Relaxed structures: Y2TaNbO8

In Y2TaNbO8, every Y atom was replaced by Al, Sc or Lu. Each began in the structure of Y2TaNbO8, and the atoms and the lattice relaxed within its symmetry.

Lu2TaNbO8 (C2), relaxed in PBE (VASP):
{"group": "C2", "cell": {"a": 7.017, "b": 10.974, "c": 5.079, "beta": 131.39}, "sites": [["Lu", "2a", 0, 0.8701, 0], ["Lu", "2b", 0, 0.1298, 0.5], ["Nb", "2b", 0, 0.6068, 0.5], ["O", "4c", 0.1604, 0.2893, 0.9097], ["O", "4c", 0.1605, 0.7099, 0.4088], ["O", "4c", 0.244, 0.5319, 0.9588], ["O", "4c", 0.2468, 0.9673, 0.5349], ["Ta", "2a", 0, 0.3963, 0]]}

Sc2TaNbO8 (C2), held on the lattice of Y2TaNbO8, relaxed in PBE (VASP):
{"group": "C2", "cell": {"a": 7.069, "b": 11.079, "c": 5.106, "beta": 131.12}, "sites": [["Nb", "2b", 0, 0.6069, 0.5], ["O", "4c", 0.1788, 0.2982, 0.9268], ["O", "4c", 0.1801, 0.7018, 0.4255], ["O", "4c", 0.239, 0.5398, 0.9745], ["O", "4c", 0.244, 0.9604, 0.5153], ["Sc", "2a", 0, 0.8683, 0], ["Sc", "2b", 0, 0.1255, 0.5], ["Ta", "2a", 0, 0.3989, 0]]}
